Relaxed structures: Na3HF2

A uniaxial stress strained Na3HF2 along [100]. Positive strain is tensile. Indices refer to the conventional cell of the ordered crystal (C2/m). On the cubic axes of the simpler crystal in which H and F aren't told apart, [100] is of the type <210>. The atoms and the rest of the lattice relaxed, so that the only stress is the imposed one.

Na3HF2 (C2/m), -1.6% uniaxial strain along [100], relaxed in PBE (GPAW):
{"group": "C2/m", "cell": {"a": 10.429, "b": 4.743, "c": 6.711, "beta": 108.22}, "sites": [["F", "4i", 0.0003, 0.5, 0.2485], ["F", "4i", 0.1666, 0, 0.0825], ["H", "4i", 0.1666, 0, 0.5849], ["Na", "4i", 0.0008, 0, 0.2464], ["Na", "4i", 0.1649, 0.5, 0.5846], ["Na", "4i", 0.1659, 0.5, 0.0808]]}

Na3HF2 (C2/m), -0.8% uniaxial strain along [100], relaxed in PBE (GPAW):
{"group": "C2/m", "cell": {"a": 10.514, "b": 4.736, "c": 6.703, "beta": 108.36}, "sites": [["F", "4i", 0.0003, 0.5, 0.2484], ["F", "4i", 0.1666, 0, 0.0825], ["H", "4i", 0.1666, 0, 0.585], ["Na", "4i", 0.0011, 0, 0.2463], ["Na", "4i", 0.1646, 0.5, 0.5848], ["Na", "4i", 0.1659, 0.5, 0.0809]]}

Na3HF2 (C2/m), +0.8% uniaxial strain along [100], relaxed in PBE (GPAW):
{"group": "C2/m", "cell": {"a": 10.683, "b": 4.72, "c": 6.692, "beta": 108.7}, "sites": [["F", "4i", 0.0004, 0.5, 0.2483], ["F", "4i", 0.1667, 0, 0.0824], ["H", "4i", 0.1664, 0, 0.585], ["Na", "4i", 0.0016, 0, 0.2459], ["Na", "4i", 0.1642, 0.5, 0.5852], ["Na", "4i", 0.166, 0.5, 0.0809]]}

Na3HF2 (C2/m), +1.6% uniaxial strain along [100], relaxed in PBE (GPAW):
{"group": "C2/m", "cell": {"a": 10.768, "b": 4.713, "c": 6.688, "beta": 108.89}, "sites": [["F", "4i", 0.0004, 0.5, 0.2482], ["F", "4i", 0.1666, 0, 0.0824], ["H", "4i", 0.1664, 0, 0.5851], ["Na", "4i", 0.0019, 0, 0.2458], ["Na", "4i", 0.1639, 0.5, 0.5854], ["Na", "4i", 0.166, 0.5, 0.081]]}

Na3HF2 (C2/m), +1.6% uniaxial strain along [100], other dimensions held, relaxed in PBE (GPAW):
{"group": "C2/m", "cell": {"a": 10.768, "b": 4.728, "c": 6.708, "beta": 108.8}, "sites": [["F", "4i", 0.0004, 0.5, 0.2481], ["F", "4i", 0.1666, 0, 0.0823], ["H", "4i", 0.1664, 0, 0.5852], ["Na", "4i", 0.0018, 0, 0.2456], ["Na", "4i", 0.1639, 0.5, 0.5854], ["Na", "4i", 0.1659, 0.5, 0.0808]]}
